Relaxed structures: ZrTiO4

Hydrostatic pressure was applied to ZrTiO4. The atoms and the lattice relaxed at each pressure.

ZrTiO4 (P21/m), unstable to distortion according to a learned potential, relaxed in PBE (CP2K):
{"group": "P2_1/m", "cell": {"a": 6.245, "b": 3.658, "c": 6.815, "beta": 112.83}, "sites": [["O", "2e", 0.0672, 0.75, 0.6614], ["O", "2e", 0.1165, 0.75, 0.2042], ["O", "2e", 0.3482, 0.25, 0.0168], ["O", "2e", 0.4191, 0.25, 0.6153], ["Ti", "2e", 0.1816, 0.25, 0.7431], ["Zr", "2e", 0.2738, 0.25, 0.2832]]}

ZrTiO4 (P21/m), at 5 GPa, relaxed in PBEsol (Quantum ESPRESSO) (doubtful):
{"group": "P2_1/m", "cell": {"a": 6.174, "b": 3.631, "c": 6.279, "beta": 116.39}, "sites": [["O", "2e", 0.0948, 0.25, 0.1668], ["O", "2e", 0.1799, 0.75, 0.6116], ["O", "2e", 0.353, 0.25, 0.9532], ["O", "2e", 0.4188, 0.75, 0.3429], ["Ti", "2e", 0.4759, 0.25, 0.267], ["Zr", "2e", 0.001, 0.25, 0.7527]]}

ZrTiO4 (P21/m), at 5 GPa, relaxed in PBE (CP2K):
{"group": "P2_1/m", "cell": {"a": 6.282, "b": 3.683, "c": 6.46, "beta": 117.59}, "sites": [["O", "2e", 0.0912, 0.25, 0.1703], ["O", "2e", 0.1843, 0.75, 0.6097], ["O", "2e", 0.351, 0.25, 0.9624], ["O", "2e", 0.4181, 0.75, 0.3426], ["Ti", "2e", 0.4723, 0.25, 0.2706], ["Zr", "2e", 0.0005, 0.75, 0.2485]]}

ZrTiO4 (P21/m), at 15 GPa, relaxed in PBEsol (Quantum ESPRESSO):
{"group": "P2_1/m", "cell": {"a": 5.498, "b": 3.261, "c": 7.056, "beta": 109.87}, "sites": [["O", "2e", 0.1048, 0.25, 0.1537], ["O", "2e", 0.1675, 0.75, 0.61], ["O", "2e", 0.3417, 0.25, 0.9066], ["O", "2e", 0.4317, 0.75, 0.331], ["Ti", "2e", 0.4705, 0.25, 0.1923], ["Zr", "2e", 0.0401, 0.75, 0.2999]]}

ZrTiO4 (P21/m), at 15 GPa, relaxed in PBE (CP2K):
{"group": "P2_1/m", "cell": {"a": 5.583, "b": 3.315, "c": 7.099, "beta": 110.2}, "sites": [["O", "2e", 0.1051, 0.25, 0.1555], ["O", "2e", 0.168, 0.75, 0.61], ["O", "2e", 0.3412, 0.25, 0.9077], ["O", "2e", 0.4312, 0.75, 0.3291], ["Ti", "2e", 0.47, 0.25, 0.1932], ["Zr", "2e", 0.0399, 0.75, 0.2986]]}
